Hexagonal Ta2Hf2CN3 from first principles

Ta2Hf2CN3 was derived from Ta2Nb2CN3 (P-6m2; itself made from NbN by substitution) by replacing Nb by Hf.

Structure relaxed by PBE in the program VASP. Relaxed separately: the machine-learned potential PET-OMAD-S.

Computing times, on virtual CPUs of a shared server
Method | k-points | One run
PBE (VASP) | 13×13×3 | 62 s on 1 CPU
r2SCAN (VASP) | 13×13×3 | 3.4 min on 1 CPU
PET-OMAD-S | n/a | under 1 s on 1 CPU
One run is the wall time to compute the 8-atom cell from scratch, at fixed geometry with those k-points, plus any analysis of its bands, orbitals and charges, which differs between methods.

The density of states is a broadened average over interpolated bands, and can be 20% or more from the value at the Fermi level itself. The formation energy's elemental references include diamond-cubic C.

The crystal is hexagonal (P-6m2). Its primitive cell in POSCAR format:
Ta2Hf2CN3
1.0
-1.5752 2.7283 0
-1.5752 -2.7283 0
0 0 10.7467
C N Hf Ta
1 3 2 2
Direct
0.6667 0.3333 0
0 0 0.7508
0 0 0.2492
0.3333 0.6667 0.5
0.6667 0.3333 0.6355
0.6667 0.3333 0.3645
0.3333 0.6667 0.8696
0.3333 0.6667 0.1304

Formation energy (eV/atom): PBE gives −1.164, PET-OMAD-S gives −1.311
Volume per atom (Å³): PBE gives 11.55, PET-OMAD-S gives 11.22
Bulk modulus (GPa): PET-OMAD-S gives 282
Density of states at E_F (states/eV per atom): PBE gives 0.33

It has no band gap in PBE, and the states at the Fermi level are mainly Ta d and Hf d.

At 0 K, PET-OMAD-S finds no imaginary vibration in a supercell of 32 atoms.